Relaxed structures: Ga3AlPAs3

One point defect at a time was put into Ga3AlPAs3: As vacancy (next to 2 Al and 2 Ga); Ga interstitial. The perfect cell has 32 atoms. Its lattice was held, and the atoms relaxed.

Ga3AlPAs3 (Pc), relaxed in r2SCAN:
{"group": "Pc", "cell": {"a": 6.895, "b": 6.894, "c": 6.893, "beta": 90.09}, "sites": [["Al", "2a", 0.1512, 0.0882, 0.6563], ["As", "2a", 0.1388, 0.3907, 0.8575], ["As", "2a", 0.3578, 0.108, 0.3587], ["As", "2a", 0.646, 0.3905, 0.642], ["Ga", "2a", 0.3427, 0.41, 0.1562], ["Ga", "2a", 0.6641, 0.09, 0.8484], ["Ga", "2a", 0.844, 0.3978, 0.3354], ["P", "2a", 0.8554, 0.1021, 0.1454]]}

Ga3AlPAs3 (Pc), relaxed in PBEsol:
{"group": "Pc", "cell": {"a": 6.861, "b": 6.861, "c": 6.857, "beta": 90.2}, "sites": [["Al", "2a", 0.1502, 0.0883, 0.6548], ["As", "2a", 0.1362, 0.3886, 0.8598], ["As", "2a", 0.3604, 0.1097, 0.3599], ["As", "2a", 0.6449, 0.3887, 0.6404], ["Ga", "2a", 0.3428, 0.4106, 0.1567], ["Ga", "2a", 0.6644, 0.0907, 0.8486], ["Ga", "2a", 0.8447, 0.3964, 0.3357], ["P", "2a", 0.8563, 0.1036, 0.144]]}

A neutral As vacancy (next to 2 Al and 2 Ga) in Ga3AlPAs3 (Pc), 32-atom cell, relaxed in r2SCAN:
31
Lattice="6.8895 0 -6.888 -0.0055 -6.8937 -6.8935 -0.0055 6.8937 -6.8935" pbc="T T T"
Al 5.791 -0.61 -16.243
As 5.912 -2.74 -14.808
Ga 2.329 -0.649 -14.836
As 4.445 0.728 -14.754
As 5.885 4.365 -14.773
Al 5.942 -6.321 -12.959
P 1.071 -0.747 -12.777
As 2.432 2.695 -12.789
Ga 4.52 4.058 -12.721
Ga 4.587 -2.749 -12.647
Al 5.809 0.627 -12.65
Ga 1.16 -2.81 -11.561
As 4.456 6.215 -11.472
As 5.951 -4.268 -11.355
Ga 2.337 0.618 -11.364
As 6 2.733 -11.366
As 4.439 -0.66 -11.12
As 2.447 -2.77 -9.408
As 2.548 4.173 -9.385
P 0.962 0.76 -9.338
Ga 4.593 2.547 -9.254
Ga 4.608 -4.049 -9.238
Al 5.647 -0.057 -8.884
Ga 1.085 -4.205 -8.007
Ga 1.736 -0.928 -7.973
Ga 1.064 2.85 -8.016
As 2.567 2.632 -6.008
P 0.918 -0.743 -5.792
Ga 1.065 -2.786 -4.503
Ga 2.332 0.632 -4.517
P 1.017 0.698 -2.433

A neutral As vacancy (next to 2 Al and 2 Ga) in Ga3AlPAs3 (Pc), 32-atom cell, relaxed in PBEsol:
31
Lattice="6.8491 0 -6.8447 -0.0122 -6.861 -6.8568 -0.0122 6.861 -6.8568" pbc="T T T"
Al 5.75 -0.608 -16.159
As 5.871 -2.72 -14.712
Ga 2.295 -0.651 -14.748
As 4.391 0.732 -14.656
As 5.86 4.363 -14.671
Al 5.875 -6.265 -12.941
P 1.02 -0.751 -12.721
As 2.42 2.667 -12.733
Ga 4.561 -2.725 -12.559
Al 5.774 0.63 -12.576
Ga 4.498 4.024 -12.626
Ga 1.151 -2.804 -11.512
As 4.415 6.188 -11.412
As 5.93 -4.28 -11.276
Ga 2.296 0.617 -11.305
As 5.976 2.701 -11.241
As 4.386 -0.671 -11.041
As 2.447 -2.74 -9.374
As 2.567 4.175 -9.356
P 0.928 0.789 -9.305
Ga 4.584 -4.032 -9.176
Ga 4.53 2.486 -9.141
Al 5.596 -0.074 -8.84
Ga 1.066 -4.181 -7.965
Ga 1.054 2.856 -7.979
Ga 1.746 -0.893 -7.939
As 2.579 2.597 -6.004
P 0.901 -0.75 -5.77
Ga 1.056 -2.771 -4.476
Ga 2.307 0.635 -4.483
P 0.995 0.697 -2.431

A neutral Ga interstitial in Ga3AlPAs3 (Pc), 32-atom cell, relaxed in r2SCAN:
33
Lattice="6.8895 0 -6.888 -0.0055 -6.8937 -6.8935 -0.0055 6.8937 -6.8935" pbc="T T T"
Al 5.899 -0.561 -16.135
Ga 2.461 -0.596 -14.775
As 6.036 -2.624 -14.735
As 4.53 0.751 -14.643
As 5.887 4.099 -14.64
P 0.965 -0.681 -12.883
Ga 4.544 -2.757 -12.764
Al 5.862 -6.283 -12.748
Al 5.993 0.718 -12.653
As 2.417 2.829 -12.673
Ga 4.565 4.005 -12.576
Ga 1.142 -2.67 -11.513
As 4.319 -0.624 -11.526
Ga 2.223 0.693 -11.491
As 5.901 -4.184 -11.346
As 4.52 6.144 -11.297
As 6.059 2.714 -11.206
As 2.523 -2.537 -9.368
P 0.987 0.801 -9.421
P 1.463 -5.885 -9.292
Ga 4.528 -4.194 -9.257
As 2.566 4.238 -9.319
Al 4.7 -1.218 -9.205
Ga 4.648 2.848 -9.197
Ga 1.113 2.789 -8.067
Ga 1.222 -3.956 -7.899
Ga 2.254 -0.382 -7.882
As 4.468 0.789 -7.878
As 2.496 2.752 -5.975
P 1.093 -0.589 -5.827
Ga 2.55 0.749 -4.516
Ga 0.998 -2.617 -4.447
Ga 0.104 -0.736 -2.993

A neutral Ga interstitial in Ga3AlPAs3 (Pc), 32-atom cell, relaxed in PBEsol:
33
Lattice="6.8491 0 -6.8447 -0.0122 -6.861 -6.8568 -0.0122 6.861 -6.8568" pbc="T T T"
Al 5.846 -0.54 -16.039
Ga 2.439 -0.607 -14.69
As 6.011 -2.576 -14.618
As 5.878 4.123 -14.558
As 4.474 0.782 -14.527
P 0.928 -0.709 -12.84
Al 5.821 -6.257 -12.674
Ga 4.504 -2.742 -12.684
Al 5.999 0.731 -12.592
As 2.422 2.788 -12.612
Ga 4.564 3.962 -12.499
Ga 1.129 -2.656 -11.463
As 4.302 -0.612 -11.468
Ga 2.193 0.664 -11.439
As 5.868 -4.181 -11.263
As 4.476 6.087 -11.217
As 6.064 2.68 -11.101
P 0.953 0.814 -9.4
As 2.47 -2.518 -9.327
As 2.552 4.239 -9.297
P 1.451 -5.845 -9.235
Ga 4.465 -4.16 -9.206
Al 4.617 -1.215 -9.142
Ga 4.62 2.861 -9.131
Ga 1.095 2.77 -8.044
Ga 1.191 -3.95 -7.836
Ga 2.207 -0.378 -7.845
As 4.417 0.808 -7.819
As 2.488 2.717 -5.969
P 1.094 -0.612 -5.782
Ga 2.549 0.75 -4.478
Ga 0.993 -2.634 -4.439
Ga 0.085 -0.734 -2.995
